Relaxed structures: Pt3Sn2

In Pt3Sn2, one Sn atom in 12 (7-fold site) was replaced by Cd or In. All runs used one cell of 30 atoms, in which the atoms and the lattice relaxed.

Pt3Sn2 (Cmcm), relaxed in HSE06:
{"group": "Cmcm", "cell": {"a": 3.806, "b": 12.533, "c": 7.849}, "sites": [["Pt", "4c", 0, 0.4709, 0.25], ["Pt", "8f", 0, 0.3422, 0.5586], ["Sn", "4a", 0, 0, 0], ["Sn", "4c", 0, 0.2536, 0.25]]}

Cd substituting for Sn (7-fold site) in Pt3Sn2 (Cmcm), 1 in 12, relaxed in r2SCAN:
{"group": "Amm2", "cell": {"a": 7.876, "b": 11.452, "c": 12.549}, "sites": [["Cd", "2b", 0.5, 0, 0.0833], ["Pt", "2a", 0, 0, 0.8003], ["Pt", "2b", 0.5, 0, 0.8622], ["Pt", "4c", 0.1886, 0, 0.9892], ["Pt", "4c", 0.3106, 0, 0.6751], ["Pt", "4d", 0, 0.1648, 0.3039], ["Pt", "4e", 0.5, 0.1666, 0.3629], ["Pt", "8f", 0.1906, 0.1663, 0.4902], ["Pt", "8f", 0.3062, 0.1727, 0.1784], ["Sn", "2a", 0, 0, 0.5858], ["Sn", "4c", 0.2524, 0, 0.3298], ["Sn", "4d", 0, 0.1658, 0.087], ["Sn", "4e", 0.5, 0.1685, 0.5789], ["Sn", "8f", 0.2503, 0.1657, 0.8351]]}

Cd substituting for Sn (7-fold site) in Pt3Sn2 (Cmcm), 1 in 12, relaxed in PBEsol:
{"group": "Amm2", "cell": {"a": 7.836, "b": 11.479, "c": 12.398}, "sites": [["Cd", "2b", 0.5, 0, 0.0848], ["Pt", "2a", 0, 0, 0.8016], ["Pt", "2b", 0.5, 0, 0.8624], ["Pt", "4c", 0.1895, 0, 0.9902], ["Pt", "4c", 0.3105, 0, 0.6749], ["Pt", "4d", 0, 0.1653, 0.304], ["Pt", "4e", 0.5, 0.1666, 0.3624], ["Pt", "8f", 0.1905, 0.1662, 0.4906], ["Pt", "8f", 0.3065, 0.172, 0.1775], ["Sn", "2a", 0, 0, 0.5853], ["Sn", "4c", 0.2521, 0, 0.3295], ["Sn", "4d", 0, 0.1658, 0.0858], ["Sn", "4e", 0.5, 0.1681, 0.5798], ["Sn", "8f", 0.2503, 0.1657, 0.835]]}

Cd substituting for Sn (7-fold site) in Pt3Sn2 (Cmcm), 1 in 12, relaxed in HSE06:
{"group": "Amm2", "cell": {"a": 7.967, "b": 11.323, "c": 12.421}, "sites": [["Cd", "2b", 0.5, 0, 0.0848], ["Pt", "2a", 0, 0, 0.8022], ["Pt", "2b", 0.5, 0, 0.8612], ["Pt", "4c", 0.1902, 0, 0.9914], ["Pt", "4c", 0.308, 0, 0.6741], ["Pt", "4d", 0, 0.1653, 0.3049], ["Pt", "4e", 0.5, 0.1659, 0.3612], ["Pt", "8f", 0.1934, 0.1653, 0.4909], ["Pt", "8f", 0.3023, 0.1736, 0.1771], ["Sn", "2a", 0, 0, 0.5857], ["Sn", "4c", 0.2518, 0, 0.3286], ["Sn", "4d", 0, 0.167, 0.086], ["Sn", "4e", 0.5, 0.1685, 0.5795], ["Sn", "8f", 0.2509, 0.1653, 0.8358]]}

In substituting for Sn (7-fold site) in Pt3Sn2 (Cmcm), 1 in 12, relaxed in r2SCAN:
{"group": "Amm2", "cell": {"a": 7.834, "b": 11.506, "c": 12.577}, "sites": [["In", "2b", 0.5, 0, 0.0808], ["Pt", "2a", 0, 0, 0.8013], ["Pt", "2b", 0.5, 0, 0.8623], ["Pt", "4c", 0.1889, 0, 0.9896], ["Pt", "4c", 0.3104, 0, 0.6755], ["Pt", "4d", 0, 0.1659, 0.3036], ["Pt", "4e", 0.5, 0.1668, 0.3634], ["Pt", "8f", 0.19, 0.1668, 0.4902], ["Pt", "8f", 0.3086, 0.1694, 0.1776], ["Sn", "2a", 0, 0, 0.586], ["Sn", "4c", 0.2512, 0, 0.3319], ["Sn", "4d", 0, 0.1661, 0.0872], ["Sn", "4e", 0.5, 0.1677, 0.5795], ["Sn", "8f", 0.2499, 0.166, 0.8343]]}

In substituting for Sn (7-fold site) in Pt3Sn2 (Cmcm), 1 in 12, relaxed in PBEsol:
{"group": "Amm2", "cell": {"a": 7.8, "b": 11.528, "c": 12.422}, "sites": [["In", "2b", 0.5, 0, 0.0821], ["Pt", "2a", 0, 0, 0.8024], ["Pt", "2b", 0.5, 0, 0.8622], ["Pt", "4c", 0.1895, 0, 0.9904], ["Pt", "4c", 0.3101, 0, 0.6752], ["Pt", "4d", 0, 0.1663, 0.3039], ["Pt", "4e", 0.5, 0.1667, 0.3628], ["Pt", "8f", 0.1902, 0.1666, 0.4907], ["Pt", "8f", 0.3085, 0.1693, 0.1768], ["Sn", "2a", 0, 0, 0.5853], ["Sn", "4c", 0.2509, 0, 0.3316], ["Sn", "4d", 0, 0.1662, 0.086], ["Sn", "4e", 0.5, 0.1674, 0.5804], ["Sn", "8f", 0.2502, 0.1661, 0.8343]]}

In substituting for Sn (7-fold site) in Pt3Sn2 (Cmcm), 1 in 12, relaxed in HSE06:
{"group": "Amm2", "cell": {"a": 7.909, "b": 11.339, "c": 12.51}, "sites": [["In", "2b", 0.5, 0, 0.0809], ["Pt", "2a", 0, 0, 0.8028], ["Pt", "2b", 0.5, 0, 0.8611], ["Pt", "4c", 0.1907, 0, 0.9909], ["Pt", "4c", 0.3081, 0, 0.6745], ["Pt", "4d", 0, 0.1659, 0.3047], ["Pt", "4e", 0.5, 0.1665, 0.362], ["Pt", "8f", 0.1924, 0.1666, 0.4912], ["Pt", "8f", 0.3058, 0.1699, 0.1766], ["Sn", "2a", 0, 0, 0.5862], ["Sn", "4c", 0.251, 0, 0.3316], ["Sn", "4d", 0, 0.1664, 0.0872], ["Sn", "4e", 0.5, 0.1676, 0.5794], ["Sn", "8f", 0.2501, 0.166, 0.8344]]}
